Relaxed structures: Cd2ZnSe3

In Cd2ZnSe3, a fraction x of the Cd atoms was replaced by Hg. Every composition used one cell of 12 atoms with 4 of these sites, and the atoms and the lattice relaxed.

Cd3HgZn2Se6 (P1), relaxed in PBEsol:
12
Lattice="2.0889 -6.2929 2.984 -2.0889 -6.2921 -2.9824 4.1782 0.0008 -5.9667" pbc="T T T"
Cd 4.175 -8.344 -5.966
Cd 4.178 -4.235 -5.96
Se 4.192 -10.582 -4.582
Se 4.178 -1.998 -4.573
Se 0.001 -6.309 -4.305
Se 4.178 -6.29 -4.318
Hg 2.09 -10.537 -2.975
Zn 2.095 -6.291 -2.989
Zn 6.262 -6.293 -2.987
Cd 2.092 -2.056 -2.986
Se 2.089 -8.278 -1.579
Se 2.075 -4.291 -1.597

CdHg3Zn2Se6 (P1), relaxed in PBEsol (doubtful: two programs disagree under PBEsol):
12
Lattice="2.0936 -6.3055 2.9937 -2.0938 -6.3062 -2.9952 4.1878 -0.0006 -5.9892" pbc="T T T"
Hg 4.187 -8.363 -5.981
Se 4.175 -10.623 -4.591
Se 4.189 -1.999 -4.603
Se 0 -6.289 -4.325
Se 4.188 -6.31 -4.312
Cd 2.092 -10.552 -2.996
Zn 2.088 -6.306 -2.999
Hg 2.093 -2.045 -2.99
Se 2.091 -8.311 -1.614
Se 2.107 -4.308 -1.601
Hg 0.002 -4.261 0
Zn 0.006 -0.001 -0.007

Hg2ZnSe3 (Imm2), relaxed in r2SCAN (doubtful: two programs disagree under PBEsol):
{"group": "Imm2", "cell": {"a": 4.221, "b": 12.717, "c": 6.046}, "sites": [["Hg", "4d", 0, 0.1623, 0.0008], ["Se", "2a", 0, 0, 0.2807], ["Se", "4d", 0, 0.3421, 0.231], ["Zn", "2b", 0, 0.5, 0.9991]]}

Hg2ZnSe3 (Imm2), relaxed in PBEsol (doubtful: two programs disagree under PBEsol):
{"group": "Imm2", "cell": {"a": 4.195, "b": 12.623, "c": 5.997}, "sites": [["Hg", "4d", 0, 0.3375, 0.0006], ["Se", "2b", 0, 0.5, 0.2799], ["Se", "4d", 0, 0.1583, 0.2318], ["Zn", "2a", 0, 0, 0.9989]]}
